Cubic V6NiSn from first principles

This crystal was modelled from V6NiSi (Pm-3; itself made from V3Si by substitution) by replacing Si by Sn.

How was it computed?
We optimised the atoms and lattice with plane-wave PBEsol in VASP, keeping the symmetry. For comparison we relaxed it with the machine-learned potential SevenNet-l3i5.

Computing times, on virtual CPUs of a shared Intel Xeon server
Method | k-points | One run
PBEsol (VASP) | 8×8×8 | 2.1 min on 1 CPU
r2SCAN (VASP) | 8×8×8 | 7.6 min on 1 CPU
SevenNet-l3i5 | n/a | under 1 s on 1 CPU
One run is the wall time to compute the 8-atom cell from scratch, at fixed geometry with those k-points, plus any analysis of its bands, orbitals and charges, which differs between methods.

The properties listed below are for a state with no moment on Ni. The density of states is a broadened average over interpolated bands, and can be 20% or more from the value at the Fermi level itself.

What does the calculation predict?
Formation energy (eV/atom): PBEsol gives −0.060, SevenNet-l3i5 gives −0.062
Volume per atom (Å³): PBEsol gives 13.51, SevenNet-l3i5 gives 14.00
Bulk modulus (GPa): SevenNet-l3i5 gives 154
Density of states at E_F (states/eV per atom): PBEsol gives 1.72

It has no band gap in PBEsol, and the states at the Fermi level are mainly V d.

What is known of its stability?
At 0 K, SevenNet-l3i5 finds no imaginary vibration in a supercell of 64 atoms.

Where are the atoms?
The crystal is cubic (Pm-3). Its primitive cell in POSCAR format:
V6NiSn
1.0
0 -4.7634 0
4.7634 0 0
0 0 4.7634
Sn V Ni
1 6 1
Direct
0.5 0.5 0.5
0 0.234 0.5
0 0.766 0.5
0.5 0 0.234
0.5 0 0.766
0.234 0.5 0
0.766 0.5 0
0 0 0